Computed properties of Ta2P (P-62m)

This crystal was modelled from Ti2P (P-62m) by replacing Ti by Ta.

We optimised the atoms and lattice with plane-wave r2SCAN in our DFT code, keeping the symmetry. For comparison we relaxed it with PBEsol (our DFT code) and the machine-learned potential PET-OMat-S.

Computing times, on virtual CPUs of a shared AMD EPYC server
Method | k-points | One run
r2SCAN (our DFT code) | 6×6×9 | 62 s on 1 CPU
PBEsol (our DFT code) | 6×6×9 | 21 s on 1 CPU
revTPSS (VASP) | 6×6×9 | not given
PET-OMat-S | n/a | under 1 s on 1 CPU
One run is the wall time to compute the 9-atom cell from scratch, at fixed geometry with those k-points, plus any analysis of its bands, orbitals and charges, which differs between methods.

A machine-learned potential finds that this structure, once disturbed, distorts and gains at least 7 meV per atom. The formation energy's elemental references include orthorhombic P. The density of states is a broadened average over interpolated bands, and can be 20% or more from the value at the Fermi level itself.

The crystal is hexagonal (P-62m). Its primitive cell in JSON:
{"lattice_angstrom": [[6.9347, 0.0, 0.0], [-3.4673, 6.0056, 0.0], [0.0, 0.0, 3.3503]], "species": ["P", "P", "P", "Ta", "Ta", "Ta", "Ta", "Ta", "Ta"], "fractional": [[0.0, 0.0, 0.0], [0.6667, 0.3333, 0.5], [0.3333, 0.6667, 0.5], [0.0, 0.5972, 0.0], [0.5972, 0.0, 0.0], [0.4028, 0.4028, 0.0], [0.0, 0.2586, 0.5], [0.2586, 0.0, 0.5], [0.7414, 0.7414, 0.5]]}

At 0 K, PBEsol finds no imaginary vibration at the zone centre, though PET-OMat-S finds it unstable, with imaginary vibration at the zone centre (down to 65i cm⁻¹).

Property | Method and value
Formation energy (eV/atom) | r2SCAN gives −0.669, PBEsol gives −0.696, PET-OMat-S gives −0.608
Volume per atom (Å³) | r2SCAN gives 15.50, PBEsol gives 15.27, PET-OMat-S gives 15.79
Bulk modulus (GPa) | PBEsol gives 240, PET-OMat-S gives 212
Density of states at E_F (states/eV per atom) | r2SCAN gives 0.47, PBEsol gives 0.45

It has no band gap in r2SCAN, and the states at the Fermi level are mainly Ta d.